Relaxed structures: Si3C2Sn

In Si3C2Sn, one C atom in 12 (site 2 of 4) was replaced by B, O or P. All runs used one cell of 36 atoms, in which the atoms and the lattice relaxed.

B substituting for C (site 2 of 4) in Si3C2Sn (P3m1), 1 in 12, relaxed in r2SCAN (VASP):
{"group": "P31m", "cell": {"a": 6.009, "c": 17.619}, "sites": [["B", "1a", 0, 0, 0.3206], ["C", "1a", 0, 0, 0.8762], ["C", "2b", "1/3", "2/3", 0.3208], ["C", "2b", "1/3", "2/3", 0.8749], ["C", "3c", 0, 0.6604, 0.4612], ["C", "3c", 0, 0.6646, 0.1469], ["Si", "1a", 0, 0, 0.4887], ["Si", "1a", 0, 0, 0.6238], ["Si", "1a", 0, 0, 0.9821], ["Si", "2b", "1/3", "2/3", 0.4922], ["Si", "2b", "1/3", "2/3", 0.6266], ["Si", "2b", "1/3", "2/3", 0.9806], ["Si", "3c", 0, 0.6599, 0.3511], ["Si", "3c", 0, 0.6647, 0.042], ["Si", "3c", 0, 0.669, 0.6817], ["Sn", "1a", 0, 0, 0.1943], ["Sn", "2b", "1/3", "2/3", 0.1951], ["Sn", "3c", 0, 0.6677, 0.8285]]}

B substituting for C (site 2 of 4) in Si3C2Sn (P3m1), 1 in 12, relaxed in PBEsol (VASP):
{"group": "P31m", "cell": {"a": 5.987, "c": 17.604}, "sites": [["B", "1a", 0, 0, 0.3211], ["C", "1a", 0, 0, 0.8762], ["C", "2b", "1/3", "2/3", 0.321], ["C", "2b", "1/3", "2/3", 0.8746], ["C", "3c", 0, 0.6605, 0.461], ["C", "3c", 0, 0.6647, 0.1478], ["Si", "1a", 0, 0, 0.4868], ["Si", "1a", 0, 0, 0.6221], ["Si", "1a", 0, 0, 0.9822], ["Si", "2b", "1/3", "2/3", 0.4914], ["Si", "2b", "1/3", "2/3", 0.6258], ["Si", "2b", "1/3", "2/3", 0.9806], ["Si", "3c", 0, 0.6593, 0.3508], ["Si", "3c", 0, 0.6647, 0.0426], ["Si", "3c", 0, 0.67, 0.6822], ["Sn", "1a", 0, 0, 0.1949], ["Sn", "2b", "1/3", "2/3", 0.1956], ["Sn", "3c", 0, 0.6679, 0.8286]]}

O substituting for C (site 2 of 4) in Si3C2Sn (P3m1), 1 in 12, relaxed in r2SCAN (VASP):
36
Lattice="0 6.1565 0.1004 -5.1741 -3.0782 -0.0502 0 0.288 17.3375" pbc="T T T"
Si -1.699 0.869 0.792
Si -3.495 3.947 0.842
Si -0.01 3.956 0.754
C -0.01 3.916 2.606
C -1.676 0.835 2.684
C -3.519 3.914 2.734
Sn -3.454 -0.166 3.337
Sn -1.74 2.912 3.387
Sn -0.01 5.838 3.669
C -3.318 0.216 5.534
C -1.876 3.295 5.584
O -0.01 1.218 5.705
Si -0.01 4.158 5.964
Si -3.464 -1.603 6.098
Si -1.73 1.476 6.148
C -3.456 -1.781 7.949
C -0.01 4.404 7.9
C -1.738 1.298 7.999
Si -3.463 0.311 8.493
Si -0.01 0.263 8.483
Si -1.731 3.389 8.543
Si -3.479 0.235 10.845
Si -0.01 0.196 10.842
Si -1.716 3.314 10.895
Si -3.461 -1.821 11.741
Si -1.733 1.258 11.791
Si -0.01 4.333 11.908
Sn -1.738 1.206 14.39
Sn -3.456 4.284 14.44
Sn -0.01 4.272 14.492
C -3.443 0.134 15.196
C -1.752 3.212 15.246
C -0.01 6.31 15.265
Si -3.438 0.113 17.079
Si -1.757 3.191 17.129
Si -0.01 6.283 17.137

O substituting for C (site 2 of 4) in Si3C2Sn (P3m1), 1 in 12, relaxed in PBEsol (VASP):
36
Lattice="0 6.1253 0.0983 -5.1494 -3.0627 -0.0492 0 0.2809 17.3271" pbc="T T T"
Si -1.685 0.864 0.819
Si -0.01 3.935 0.773
Si -3.485 3.927 0.869
C -0.01 3.905 2.622
C -1.662 0.833 2.705
C -3.507 3.896 2.754
Sn -3.439 -0.162 3.355
Sn -1.73 2.9 3.405
Sn -0.01 5.816 3.709
C -3.291 0.226 5.542
C -1.879 3.289 5.591
O -0.01 1.209 5.674
Si -0.01 4.125 5.959
Si -3.423 -1.609 6.085
Si -1.747 1.454 6.134
C -3.442 -1.775 7.941
C -0.01 4.38 7.887
C -1.727 1.288 7.99
Si -3.449 0.3 8.456
Si -0.01 0.253 8.453
Si -1.721 3.362 8.506
Si -3.467 0.229 10.81
Si -0.01 0.181 10.814
Si -1.702 3.292 10.859
Si -3.443 -1.814 11.734
Si -1.726 1.249 11.783
Si -0.01 4.305 11.915
Sn -1.731 1.198 14.369
Sn -3.438 4.261 14.418
Sn -0.01 4.245 14.485
C -3.423 0.129 15.188
C -1.747 3.191 15.237
C -0.01 6.277 15.248
Si -3.414 0.106 17.066
Si -1.755 3.169 17.115
Si -0.01 6.247 17.115

P substituting for C (site 2 of 4) in Si3C2Sn (P3m1), 1 in 12, relaxed in r2SCAN (VASP):
{"group": "P31m", "cell": {"a": 6.124, "c": 17.513}, "sites": [["C", "1a", 0, 0, 0.8757], ["C", "2b", "1/3", "2/3", 0.3187], ["C", "2b", "1/3", "2/3", 0.8734], ["C", "3c", 0, 0.6133, 0.4626], ["C", "3c", 0, 0.6629, 0.1467], ["P", "1a", 0, 0, 0.3324], ["Si", "1a", 0, 0, 0.4815], ["Si", "1a", 0, 0, 0.6203], ["Si", "1a", 0, 0, 0.9826], ["Si", "2b", "1/3", "2/3", 0.4956], ["Si", "2b", "1/3", "2/3", 0.6298], ["Si", "2b", "1/3", "2/3", 0.9805], ["Si", "3c", 0, 0.6086, 0.3568], ["Si", "3c", 0, 0.6643, 0.0389], ["Si", "3c", 0, 0.6739, 0.6803], ["Sn", "1a", 0, 0, 0.1871], ["Sn", "2b", "1/3", "2/3", 0.1919], ["Sn", "3c", 0, 0.6689, 0.8283]]}

P substituting for C (site 2 of 4) in Si3C2Sn (P3m1), 1 in 12, relaxed in PBEsol (VASP):
{"group": "P31m", "cell": {"a": 6.098, "c": 17.505}, "sites": [["C", "1a", 0, 0, 0.8758], ["C", "2b", "1/3", "2/3", 0.319], ["C", "2b", "1/3", "2/3", 0.873], ["C", "3c", 0, 0.6198, 0.4627], ["C", "3c", 0, 0.6626, 0.1475], ["P", "1a", 0, 0, 0.3331], ["Si", "1a", 0, 0, 0.4789], ["Si", "1a", 0, 0, 0.6175], ["Si", "1a", 0, 0, 0.9828], ["Si", "2b", "1/3", "2/3", 0.4948], ["Si", "2b", "1/3", "2/3", 0.6294], ["Si", "2b", "1/3", "2/3", 0.9801], ["Si", "3c", 0, 0.6081, 0.3564], ["Si", "3c", 0, 0.6638, 0.0398], ["Si", "3c", 0, 0.6765, 0.6807], ["Sn", "1a", 0, 0, 0.1879], ["Sn", "2b", "1/3", "2/3", 0.1926], ["Sn", "3c", 0, 0.6693, 0.8283]]}
